Relaxed structures: NbRuCo2

Shear strain was applied to NbRuCo2 between [001] and [110]. The strain is the decrease of the right angle between them, in hundredths of a radian. Only the atoms relaxed in the strained cells.

NbRuCo2 (P4/mmm), relaxed in LDA (VASP):
{"group": "P4/mmm", "cell": {"a": 3.668, "c": 3.635}, "sites": [["Co", "2e", 0, 0.5, 0.5], ["Nb", "1a", 0, 0, 0], ["Ru", "1c", 0.5, 0.5, 0]]}

NbRuCo2 (P4/mmm), relaxed in SCAN+rVV10 (VASP):
{"group": "P4/mmm", "cell": {"a": 3.686, "c": 3.679}, "sites": [["Co", "2e", 0, 0.5, 0.5], ["Nb", "1a", 0, 0, 0], ["Ru", "1c", 0.5, 0.5, 0]]}

NbRuCo2 (P4/mmm), +1.5% shear strain between [001] and [110], relaxed in r2SCAN (our DFT code):
{"group": "C2/m", "cell": {"a": 5.234, "b": 5.234, "c": 3.704, "beta": 90.86}, "sites": [["Co", "4f", 0.25, 0.25, 0.5], ["Nb", "2a", 0, 0, 0], ["Ru", "2b", 0, 0.5, 0]]}

NbRuCo2 (P4/mmm), +1.5% shear strain between [001] and [110], relaxed in PBEsol (our DFT code):
{"group": "C2/m", "cell": {"a": 5.22, "b": 5.22, "c": 3.671, "beta": 90.86}, "sites": [["Co", "4f", 0.25, 0.25, 0.5], ["Nb", "2a", 0, 0, 0], ["Ru", "2b", 0, 0.5, 0]]}

NbRuCo2 (P4/mmm), +1.5% shear strain between [001] and [110], relaxed in LDA (VASP):
{"group": "C2/m", "cell": {"a": 5.187, "b": 5.187, "c": 3.634, "beta": 90.86}, "sites": [["Co", "4f", 0.25, 0.25, 0.5], ["Nb", "2a", 0, 0, 0], ["Ru", "2b", 0, 0.5, 0]]}

NbRuCo2 (P4/mmm), +1.5% shear strain between [001] and [110], relaxed in SCAN+rVV10 (VASP):
{"group": "C2/m", "cell": {"a": 5.214, "b": 5.214, "c": 3.679, "beta": 90.86}, "sites": [["Co", "4f", 0.25, 0.25, 0.5], ["Nb", "2a", 0, 0, 0], ["Ru", "2b", 0, 0.5, 0]]}

NbRuCo2 (P4/mmm), +1.5% shear strain between [001] and [110], relaxed in r2SCAN+rVV10 (VASP):
{"group": "C2/m", "cell": {"a": 5.249, "b": 5.249, "c": 3.695, "beta": 90.86}, "sites": [["Co", "4f", 0.25, 0.25, 0.5], ["Nb", "2a", 0, 0, 0], ["Ru", "2b", 0, 0.5, 0]]}

NbRuCo2 (P4/mmm), +1.5% shear strain between [001] and [110], relaxed in HSE06 (our DFT code):
{"group": "C2/m", "cell": {"a": 5.188, "b": 5.188, "c": 3.708, "beta": 90.86}, "sites": [["Co", "4f", 0.25, 0.25, 0.5], ["Nb", "2a", 0, 0, 0], ["Ru", "2b", 0, 0.5, 0]]}

NbRuCo2 (P4/mmm), +3% shear strain between [001] and [110], relaxed in r2SCAN (our DFT code):
{"group": "C2/m", "cell": {"a": 5.234, "b": 5.234, "c": 3.704, "beta": 91.72}, "sites": [["Co", "4f", 0.25, 0.25, 0.5], ["Nb", "2a", 0, 0, 0], ["Ru", "2b", 0, 0.5, 0]]}

NbRuCo2 (P4/mmm), +3% shear strain between [001] and [110], relaxed in PBEsol (our DFT code):
{"group": "C2/m", "cell": {"a": 5.221, "b": 5.22, "c": 3.671, "beta": 91.72}, "sites": [["Co", "4f", 0.25, 0.25, 0.5], ["Nb", "2a", 0, 0, 0], ["Ru", "2b", 0, 0.5, 0]]}

NbRuCo2 (P4/mmm), +3% shear strain between [001] and [110], relaxed in LDA (VASP):
{"group": "C2/m", "cell": {"a": 5.187, "b": 5.187, "c": 3.635, "beta": 91.72}, "sites": [["Co", "4f", 0.25, 0.25, 0.5], ["Nb", "2a", 0, 0, 0], ["Ru", "2b", 0, 0.5, 0]]}

NbRuCo2 (P4/mmm), +3% shear strain between [001] and [110], relaxed in SCAN+rVV10 (VASP):
{"group": "C2/m", "cell": {"a": 5.214, "b": 5.214, "c": 3.679, "beta": 91.72}, "sites": [["Co", "4f", 0.25, 0.25, 0.5], ["Nb", "2a", 0, 0, 0], ["Ru", "2b", 0, 0.5, 0]]}

NbRuCo2 (P4/mmm), +3% shear strain between [001] and [110], relaxed in r2SCAN+rVV10 (VASP):
{"group": "C2/m", "cell": {"a": 5.249, "b": 5.249, "c": 3.696, "beta": 91.72}, "sites": [["Co", "4f", 0.25, 0.25, 0.5], ["Nb", "2a", 0, 0, 0], ["Ru", "2b", 0, 0.5, 0]]}

NbRuCo2 (P4/mmm), +3% shear strain between [001] and [110], relaxed in HSE06 (our DFT code):
{"group": "C2/m", "cell": {"a": 5.189, "b": 5.188, "c": 3.708, "beta": 91.72}, "sites": [["Co", "4f", 0.25, 0.25, 0.5], ["Nb", "2a", 0, 0, 0], ["Ru", "2b", 0, 0.5, 0]]}

NbRuCo2 (P4/mmm), +4.5% shear strain between [001] and [110], relaxed in r2SCAN (our DFT code):
{"group": "C2/m", "cell": {"a": 5.235, "b": 5.234, "c": 3.704, "beta": 92.58}, "sites": [["Co", "4f", 0.25, 0.25, 0.5], ["Nb", "2a", 0, 0, 0], ["Ru", "2b", 0, 0.5, 0]]}

NbRuCo2 (P4/mmm), +4.5% shear strain between [001] and [110], relaxed in PBEsol (our DFT code):
{"group": "C2/m", "cell": {"a": 5.222, "b": 5.22, "c": 3.672, "beta": 92.58}, "sites": [["Co", "4f", 0.25, 0.25, 0.5], ["Nb", "2a", 0, 0, 0], ["Ru", "2b", 0, 0.5, 0]]}

NbRuCo2 (P4/mmm), +4.5% shear strain between [001] and [110], relaxed in LDA (VASP):
{"group": "C2/m", "cell": {"a": 5.188, "b": 5.187, "c": 3.635, "beta": 92.58}, "sites": [["Co", "4f", 0.25, 0.25, 0.5], ["Nb", "2a", 0, 0, 0], ["Ru", "2b", 0, 0.5, 0]]}

NbRuCo2 (P4/mmm), +4.5% shear strain between [001] and [110], relaxed in SCAN+rVV10 (VASP):
{"group": "C2/m", "cell": {"a": 5.215, "b": 5.214, "c": 3.68, "beta": 92.58}, "sites": [["Co", "4f", 0.25, 0.25, 0.5], ["Nb", "2a", 0, 0, 0], ["Ru", "2b", 0, 0.5, 0]]}

NbRuCo2 (P4/mmm), +4.5% shear strain between [001] and [110], relaxed in r2SCAN+rVV10 (VASP):
{"group": "C2/m", "cell": {"a": 5.25, "b": 5.249, "c": 3.696, "beta": 92.58}, "sites": [["Co", "4f", 0.25, 0.25, 0.5], ["Nb", "2a", 0, 0, 0], ["Ru", "2b", 0, 0.5, 0]]}

NbRuCo2 (P4/mmm), +4.5% shear strain between [001] and [110], relaxed in HSE06 (our DFT code):
{"group": "C2/m", "cell": {"a": 5.189, "b": 5.188, "c": 3.708, "beta": 92.58}, "sites": [["Co", "4f", 0.25, 0.25, 0.5], ["Nb", "2a", 0, 0, 0], ["Ru", "2b", 0, 0.5, 0]]}
